Relaxed structures: Ni2SiO4

In Ni2SiO4, one Ni atom in 8 was replaced by Mg, Ag or Cd. All runs used one cell of 28 atoms, in which the atoms and the lattice relaxed.

Mg substituting for Ni in Ni2SiO4 (Fd-3m), 1 in 8, spin-polarized, relaxed in r2SCAN:
{"group": "P2/m", "cell": {"a": 5.693, "b": 5.682, "c": 8.042, "beta": 90.14}, "sites": [["Mg", "1a", 0, 0, 0], ["Ni", "1d", 0.5, 0, 0], ["Ni", "1f", 0, 0.5, 0.5], ["Ni", "1h", 0.5, 0.5, 0.5], ["Ni", "4o", 0.2504, 0.2504, 0.7495], ["O", "2m", 0.0117, 0, 0.2559], ["O", "2m", 0.4866, 0, 0.2566], ["O", "2n", 0.0137, 0.5, 0.243], ["O", "2n", 0.4881, 0.5, 0.244], ["O", "4o", 0.2498, 0.2381, 0.4939], ["O", "4o", 0.2499, 0.2617, 0.0057], ["Si", "2m", 0.2486, 0, 0.3752], ["Si", "2n", 0.2514, 0.5, 0.1238]]}

Mg substituting for Ni in Ni2SiO4 (Fd-3m), 1 in 8, spin-polarized, relaxed in PBEsol:
{"group": "P2/m", "cell": {"a": 5.68, "b": 5.67, "c": 8.024, "beta": 90.11}, "sites": [["Mg", "1a", 0, 0, 0], ["Ni", "1d", 0.5, 0, 0], ["Ni", "1f", 0, 0.5, 0.5], ["Ni", "1h", 0.5, 0.5, 0.5], ["Ni", "4o", 0.2506, 0.2506, 0.7493], ["O", "2m", 0.0098, 0, 0.2564], ["O", "2m", 0.4881, 0, 0.256], ["O", "2n", 0.0126, 0.5, 0.2437], ["O", "2n", 0.4902, 0.5, 0.2454], ["O", "4o", 0.25, 0.2401, 0.495], ["O", "4o", 0.2511, 0.2607, 0.0048], ["Si", "2m", 0.2484, 0, 0.3757], ["Si", "2n", 0.2524, 0.5, 0.1237]]}

Mg substituting for Ni in Ni2SiO4 (Fd-3m), 1 in 8, spin-polarized, relaxed in HSE06:
{"group": "P2/m", "cell": {"a": 5.694, "b": 5.686, "c": 8.047, "beta": 90.11}, "sites": [["Mg", "1a", 0, 0, 0], ["Ni", "1d", 0.5, 0, 0], ["Ni", "1f", 0, 0.5, 0.5], ["Ni", "1h", 0.5, 0.5, 0.5], ["Ni", "4o", 0.2502, 0.2503, 0.7496], ["O", "2m", 0.0121, 0, 0.256], ["O", "2m", 0.4865, 0, 0.2567], ["O", "2n", 0.0139, 0.5, 0.243], ["O", "2n", 0.4878, 0.5, 0.2438], ["O", "4o", 0.2498, 0.2377, 0.4938], ["O", "4o", 0.2499, 0.262, 0.0059], ["Si", "2m", 0.2488, 0, 0.3751], ["Si", "2n", 0.2513, 0.5, 0.1239]]}

Mg substituting for Ni in Ni2SiO4 (Fd-3m), 1 in 8, spin-polarized, relaxed in HISS:
{"group": "P2/m", "cell": {"a": 5.672, "b": 5.665, "c": 8.018, "beta": 90.08}, "sites": [["Mg", "1a", 0, 0, 0], ["Ni", "1d", 0.5, 0, 0], ["Ni", "1f", 0, 0.5, 0.5], ["Ni", "1h", 0.5, 0.5, 0.5], ["Ni", "4o", 0.2501, 0.2503, 0.7497], ["O", "2m", 0.0125, 0, 0.2563], ["O", "2m", 0.4864, 0, 0.2567], ["O", "2n", 0.014, 0.5, 0.243], ["O", "2n", 0.4875, 0.5, 0.2437], ["O", "4o", 0.2499, 0.2373, 0.4937], ["O", "4o", 0.2501, 0.2625, 0.0061], ["Si", "2m", 0.249, 0, 0.3751], ["Si", "2n", 0.2511, 0.5, 0.1241]]}

Ag substituting for Ni in Ni2SiO4 (Fd-3m), 1 in 8, spin-polarized, relaxed in r2SCAN:
{"group": "P2/m", "cell": {"a": 5.703, "b": 5.733, "c": 8.19, "beta": 91.13}, "sites": [["Ag", "1d", 0.5, 0, 0], ["Ni", "1a", 0, 0, 0], ["Ni", "1f", 0, 0.5, 0.5], ["Ni", "1h", 0.5, 0.5, 0.5], ["Ni", "4o", 0.2499, 0.2493, 0.7469], ["O", "2m", 0.0145, 0, 0.2576], ["O", "2m", 0.4929, 0, 0.2845], ["O", "2n", 0.0102, 0.5, 0.2466], ["O", "2n", 0.4857, 0.5, 0.2442], ["O", "4o", 0.2358, 0.2713, 0.006], ["O", "4o", 0.2441, 0.2416, 0.4967], ["Si", "2m", 0.2491, 0, 0.384], ["Si", "2n", 0.2431, 0.5, 0.1293]]}

Ag substituting for Ni in Ni2SiO4 (Fd-3m), 1 in 8, spin-polarized, relaxed in PBEsol:
{"group": "P2/m", "cell": {"a": 5.687, "b": 5.734, "c": 8.138, "beta": 91.29}, "sites": [["Ag", "1d", 0.5, 0, 0], ["Ni", "1a", 0, 0, 0], ["Ni", "1f", 0, 0.5, 0.5], ["Ni", "1h", 0.5, 0.5, 0.5], ["Ni", "4o", 0.2503, 0.2501, 0.7482], ["O", "2m", 0.0124, 0, 0.2574], ["O", "2m", 0.4956, 0, 0.286], ["O", "2n", 0.0076, 0.5, 0.2496], ["O", "2n", 0.4859, 0.5, 0.245], ["O", "4o", 0.2317, 0.2719, 0.0038], ["O", "4o", 0.2439, 0.2441, 0.4981], ["Si", "2m", 0.2492, 0, 0.3849], ["Si", "2n", 0.2403, 0.5, 0.1284]]}

Ag substituting for Ni in Ni2SiO4 (Fd-3m), 1 in 8, spin-polarized, relaxed in HSE06:
{"group": "P2/m", "cell": {"a": 5.716, "b": 5.721, "c": 8.201, "beta": 91.0}, "sites": [["Ag", "1d", 0.5, 0, 0], ["Ni", "1a", 0, 0, 0], ["Ni", "1f", 0, 0.5, 0.5], ["Ni", "1h", 0.5, 0.5, 0.5], ["Ni", "4o", 0.2493, 0.2491, 0.7463], ["O", "2m", 0.0154, 0, 0.2579], ["O", "2m", 0.4926, 0, 0.2842], ["O", "2n", 0.0113, 0.5, 0.2437], ["O", "2n", 0.4863, 0.5, 0.2439], ["O", "4o", 0.2395, 0.269, 0.0068], ["O", "4o", 0.244, 0.2416, 0.4963], ["Si", "2m", 0.2491, 0, 0.3836], ["Si", "2n", 0.2457, 0.5, 0.1287]]}

Ag substituting for Ni in Ni2SiO4 (Fd-3m), 1 in 8, spin-polarized, relaxed in HISS:
{"group": "P2/m", "cell": {"a": 5.694, "b": 5.694, "c": 8.172, "beta": 90.92}, "sites": [["Ag", "1d", 0.5, 0, 0], ["Ni", "1a", 0, 0, 0], ["Ni", "1f", 0, 0.5, 0.5], ["Ni", "1h", 0.5, 0.5, 0.5], ["Ni", "4o", 0.249, 0.2493, 0.7463], ["O", "2m", 0.0159, 0, 0.258], ["O", "2m", 0.4925, 0, 0.2837], ["O", "2n", 0.0117, 0.5, 0.2435], ["O", "2n", 0.486, 0.5, 0.2436], ["O", "4o", 0.2405, 0.2685, 0.0072], ["O", "4o", 0.2442, 0.2412, 0.496], ["Si", "2m", 0.2492, 0, 0.3833], ["Si", "2n", 0.2458, 0.5, 0.1284]]}

Cd substituting for Ni in Ni2SiO4 (Fd-3m), 1 in 8, spin-polarized, relaxed in r2SCAN:
{"group": "P2/m", "cell": {"a": 5.735, "b": 5.767, "c": 8.117, "beta": 90.63}, "sites": [["Cd", "1d", 0.5, 0, 0], ["Ni", "1a", 0, 0, 0], ["Ni", "1f", 0, 0.5, 0.5], ["Ni", "1h", 0.5, 0.5, 0.5], ["Ni", "4o", 0.2475, 0.2519, 0.7476], ["O", "2m", 0.0147, 0, 0.2583], ["O", "2m", 0.4918, 0, 0.2754], ["O", "2n", 0.01, 0.5, 0.249], ["O", "2n", 0.4836, 0.5, 0.2426], ["O", "4o", 0.2321, 0.2727, 0.0052], ["O", "4o", 0.2471, 0.2397, 0.4957], ["Si", "2m", 0.2495, 0, 0.3818], ["Si", "2n", 0.2409, 0.5, 0.1272]]}

Cd substituting for Ni in Ni2SiO4 (Fd-3m), 1 in 8, spin-polarized, relaxed in PBEsol:
{"group": "P2/m", "cell": {"a": 5.721, "b": 5.754, "c": 8.092, "beta": 90.69}, "sites": [["Cd", "1d", 0.5, 0, 0], ["Ni", "1a", 0, 0, 0], ["Ni", "1f", 0, 0.5, 0.5], ["Ni", "1h", 0.5, 0.5, 0.5], ["Ni", "4o", 0.2472, 0.252, 0.7474], ["O", "2m", 0.0131, 0, 0.2577], ["O", "2m", 0.4943, 0, 0.2764], ["O", "2n", 0.0078, 0.5, 0.2502], ["O", "2n", 0.4847, 0.5, 0.2433], ["O", "4o", 0.2307, 0.2717, 0.004], ["O", "4o", 0.2468, 0.2421, 0.4966], ["Si", "2m", 0.2498, 0, 0.3824], ["Si", "2n", 0.2401, 0.5, 0.1272]]}

Cd substituting for Ni in Ni2SiO4 (Fd-3m), 1 in 8, spin-polarized, relaxed in HSE06:
{"group": "P2/m", "cell": {"a": 5.739, "b": 5.768, "c": 8.123, "beta": 90.57}, "sites": [["Cd", "1d", 0.5, 0, 0], ["Ni", "1a", 0, 0, 0], ["Ni", "1f", 0, 0.5, 0.5], ["Ni", "1h", 0.5, 0.5, 0.5], ["Ni", "4o", 0.2474, 0.2519, 0.7475], ["O", "2m", 0.0152, 0, 0.2584], ["O", "2m", 0.4914, 0, 0.2747], ["O", "2n", 0.0105, 0.5, 0.2487], ["O", "2n", 0.4833, 0.5, 0.2423], ["O", "4o", 0.2327, 0.2727, 0.0053], ["O", "4o", 0.2473, 0.2393, 0.4955], ["Si", "2m", 0.2496, 0, 0.3816], ["Si", "2n", 0.2412, 0.5, 0.1272]]}

Cd substituting for Ni in Ni2SiO4 (Fd-3m), 1 in 8, spin-polarized, relaxed in HISS:
{"group": "P2/m", "cell": {"a": 5.716, "b": 5.744, "c": 8.092, "beta": 90.55}, "sites": [["Cd", "1d", 0.5, 0, 0], ["Ni", "1a", 0, 0, 0], ["Ni", "1f", 0, 0.5, 0.5], ["Ni", "1h", 0.5, 0.5, 0.5], ["Ni", "4o", 0.2474, 0.2519, 0.7476], ["O", "2m", 0.0155, 0, 0.2584], ["O", "2m", 0.491, 0, 0.2743], ["O", "2n", 0.0108, 0.5, 0.2485], ["O", "2n", 0.4831, 0.5, 0.2422], ["O", "4o", 0.2331, 0.2727, 0.0055], ["O", "4o", 0.2474, 0.2388, 0.4953], ["Si", "2m", 0.2496, 0, 0.3814], ["Si", "2n", 0.2413, 0.5, 0.1271]]}
